Magnetic moments of Eu3Pt7C2 (R-3m)

The starting structure is that of Eu3Pt7B2 (R-3m), with B replaced by C.

Method
VASP relaxed the atoms and the lattice in PBE+U, with PBE PAW potentials (C, Eu, Pt), a 520 eV cutoff, Gaussian smearing of 0.1 eV, U = 6 eV on Eu f and 6×6×6 k-points along the computed cell's own vectors. The spins are collinear and spin–orbit coupling is left out, so no moment has an orbital part. An atom's moment is the part within a sphere round it, so the atoms' moments needn't add up to the cell's. In a test, a search of spin orders like the one below ended with antiparallel spins for three in four known antiferromagnets, and with parallel ones for seven in eight ferromagnets.

Computing times, on virtual CPUs of a shared Intel Xeon server
Method | k-points | Work | Runs | Total CPU time
PBE+U (VASP) | 6×6×6 | 1 cell of 12 atoms, relaxed | 8 | 57 h
A total includes any relaxation, mostly from another method's geometry, and further runs for band edges, spin states, other properties or references, whose cells and meshes can differ.

The PBE+U formation energy is against the pure elements, each relaxed by the same method, and has no fitted corrections. In a test on known compounds, such values lay typically 0.05 eV per atom from measured enthalpies, and over 0.18 in one case of ten. It doesn't show whether the crystal is stable against other compounds.

Structure
The crystal is trigonal, R-3m (No. 166, hexagonal axes), with a = 5.648 Å, c = 22.746 Å. These and the sites are of the conventional cell, and the computed one has 12 atoms.

Element | Site | Position | Spin moment in PBE+U (μB)
C | 6c | 0, 0, 0.3294 | −0.01
Eu | 6c | 0, 0, 0.1450 | 6.74
Eu | 3a | 0, 0, 0 | 6.74
Pt | 18h | 0.0017, 0.5009, 0.0635 | −0.03
Pt | 3b | 0, 0, 1/2 | −0.04

Results
Net spin moment of the 12-atom cell: PBE+U gives 21.12 μB
Formation energy: PBE+U gives −0.349 eV/atom
Volume: PBE+U gives 17.45 Å³ per atom

In PBE+U the state given has parallel spins, and no gap or one of under 0.1 eV. Its spins started with sizes of 7 μB on Eu. The crystal was first relaxed from a start with parallel spins, and two other patterns of signs were then tried at that geometry. The first state is the one given. The nearest other had antiparallel spins that cancel, and lay 7 meV per atom of Eu above it. So small a difference leaves the true order open. The relaxation kept the symmetry of the atoms and their starting spins. Any distortions of under 0.02 Å were then averaged out.